Relaxed structures: Nb4InC3

A uniaxial stress strained Nb4InC3 along [0001]. Positive strain is tensile. Indices refer to the conventional cell of the ordered crystal (P63/mmc). The atoms and the rest of the lattice relaxed, so that the only stress is the imposed one.

Nb4InC3 (P63/mmc), relaxed in r2SCAN (VASP):
{"group": "P6_3/mmc", "cell": {"a": 3.164, "c": 24.927}, "sites": [["C", "2a", 0, 0, 0], ["C", "4f", "1/3", "2/3", 0.6052], ["In", "2c", "1/3", "2/3", 0.25], ["Nb", "4e", 0, 0, 0.1518], ["Nb", "4f", "1/3", "2/3", 0.0536]]}

Nb4InC3 (P63/mmc), -1.6% uniaxial strain along [0001], relaxed in PBEsol (VASP):
{"group": "P6_3/mmc", "cell": {"a": 3.151, "c": 24.349}, "sites": [["C", "2a", 0, 0, 0], ["C", "4f", "1/3", "2/3", 0.6058], ["In", "2c", "1/3", "2/3", 0.25], ["Nb", "4e", 0, 0, 0.1527], ["Nb", "4f", "1/3", "2/3", 0.0538]]}

Nb4InC3 (P63/mmc), -0.8% uniaxial strain along [0001], relaxed in PBEsol (VASP):
{"group": "P6_3/mmc", "cell": {"a": 3.146, "c": 24.547}, "sites": [["C", "2a", 0, 0, 0], ["C", "4f", "1/3", "2/3", 0.6055], ["In", "2c", "1/3", "2/3", 0.25], ["Nb", "4e", 0, 0, 0.1523], ["Nb", "4f", "1/3", "2/3", 0.0536]]}

Nb4InC3 (P63/mmc), +0.8% uniaxial strain along [0001], relaxed in PBEsol (VASP):
{"group": "P6_3/mmc", "cell": {"a": 3.134, "c": 24.943}, "sites": [["C", "2a", 0, 0, 0], ["C", "4f", "1/3", "2/3", 0.605], ["In", "2c", "1/3", "2/3", 0.25], ["Nb", "4e", 0, 0, 0.1516], ["Nb", "4f", "1/3", "2/3", 0.0533]]}

Nb4InC3 (P63/mmc), +1.6% uniaxial strain along [0001], relaxed in PBEsol (VASP):
{"group": "P6_3/mmc", "cell": {"a": 3.129, "c": 25.141}, "sites": [["C", "2a", 0, 0, 0], ["C", "4f", "1/3", "2/3", 0.6047], ["In", "2c", "1/3", "2/3", 0.25], ["Nb", "4e", 0, 0, 0.1512], ["Nb", "4f", "1/3", "2/3", 0.0532]]}

Nb4InC3 (P63/mmc), +1.6% uniaxial strain along [0001], relaxed in r2SCAN (VASP):
{"group": "P6_3/mmc", "cell": {"a": 3.153, "c": 25.325}, "sites": [["C", "2a", 0, 0, 0], ["C", "4f", "1/3", "2/3", 0.6046], ["In", "2c", "1/3", "2/3", 0.25], ["Nb", "4e", 0, 0, 0.151], ["Nb", "4f", "1/3", "2/3", 0.0532]]}

Nb4InC3 (P63/mmc), +1.6% uniaxial strain along [0001], other dimensions held, relaxed in PBEsol (VASP):
{"group": "P6_3/mmc", "cell": {"a": 3.14, "c": 25.141}, "sites": [["C", "2a", 0, 0, 0], ["C", "4f", "1/3", "2/3", 0.6047], ["In", "2c", "1/3", "2/3", 0.25], ["Nb", "4e", 0, 0, 0.151], ["Nb", "4f", "1/3", "2/3", 0.0532]]}
